Relaxed structures: GeSi5N8

In GeSi5N8, one Si atom in 10 (site 1 of 2) was replaced by B, Al or Hf. All runs used one cell of 28 atoms, in which the atoms and the lattice relaxed.

B substituting for Si (site 1 of 2) in GeSi5N8 (I-4), 1 in 10, spin-polarized, relaxed in PBEsol (VASP):
28
Lattice="0.0006 6.4256 -0.0031 6.4541 0.0006 -0.0065 0.0066 0.0031 -6.4984" pbc="T T T"
N 3.432 1.444 -5.918
N 3.009 4.96 -5.909
Si 4.846 2.436 -5.682
Si 1.622 3.965 -5.677
N 6.272 1.398 -5.517
N 0.227 5.005 -5.521
Ge 3.199 6.41 -4.811
N 1.802 2.98 -4.248
N 4.668 3.444 -4.237
Si 5.738 4.847 -4.061
Si 0.794 1.555 -4.042
N 4.722 6.224 -3.827
N 1.749 0.151 -3.708
Si 3.208 3.27 -3.238
N 6.239 1.783 -2.665
N 0.331 4.757 -2.673
Si 4.846 0.8 -2.426
B 1.611 5.642 -2.438
N 3.437 1.819 -2.266
N 2.918 4.699 -2.268
Ge 0.028 3.286 -1.639
N 1.432 0.134 -1.109
N 5.018 6.22 -1.016
Si 2.432 1.547 -0.858
Si 3.945 4.84 -0.858
N 1.479 2.968 -0.581
N 4.968 3.446 -0.601
Si 0.03 6.405 -0.065

Al substituting for Si (site 1 of 2) in GeSi5N8 (I-4), 1 in 10, spin-polarized, relaxed in PBEsol (VASP):
28
Lattice="-0.0073 6.561 -0.0015 6.5144 -0.0072 0.0071 -0.0072 0.0015 -6.57" pbc="T T T"
Si 0.005 0.025 -6.541
N 3.488 1.505 -6.005
N 3.039 5.067 -6.002
Si 4.877 2.486 -5.73
Si 1.619 4.099 -5.735
N 6.269 1.452 -5.535
N 0.188 5.125 -5.545
Ge 3.24 0.015 -4.961
N 1.813 3.089 -4.294
N 4.664 3.475 -4.313
Si 0.786 1.652 -4.133
Si 5.681 4.895 -4.103
N 1.763 0.262 -3.953
N 4.709 6.329 -3.873
Si 3.263 3.263 -3.274
N 6.292 1.757 -2.701
N 0.129 4.726 -2.708
Si 4.883 0.767 -2.448
Al 1.627 5.773 -2.439
N 3.46 1.809 -2.271
N 3.13 4.664 -2.27
Ge 6.502 3.256 -1.651
N 5.087 6.339 -0.998
N 1.432 0.268 -0.913
Si 2.453 1.652 -0.816
Si 4.07 4.892 -0.841
N 1.48 3.084 -0.581
N 5.054 3.49 -0.552

Hf substituting for Si (site 1 of 2) in GeSi5N8 (I-4), 1 in 10, relaxed in PBEsol (VASP):
28
Lattice="-0.0106 6.6023 0.0155 6.5593 -0.0107 0.0063 -0.0064 -0.0156 -6.6435" pbc="T T T"
Si 6.531 0.021 -6.537
N 3.53 1.523 -6.08
N 3.067 5.083 -6.092
Si 4.909 2.49 -5.786
Si 1.621 4.133 -5.792
N 6.284 1.466 -5.57
N 0.169 5.142 -5.575
Ge 3.292 0.012 -5.086
N 4.679 3.462 -4.369
N 1.83 3.128 -4.333
Si 0.783 1.698 -4.208
Si 5.668 4.894 -4.156
N 1.776 0.305 -4.128
N 4.717 6.349 -3.908
Si 3.302 3.223 -3.317
N 6.358 1.704 -2.733
N 0.032 4.683 -2.734
Si 4.914 0.732 -2.477
Hf 1.645 5.831 -2.436
N 3.464 1.763 -2.287
N 3.262 4.61 -2.28
Ge 6.527 3.208 -1.649
N 5.138 6.371 -0.982
N 1.426 0.357 -0.785
Si 2.483 1.723 -0.785
Si 4.157 4.895 -0.824
N 1.488 3.151 -0.589
N 5.108 3.485 -0.537
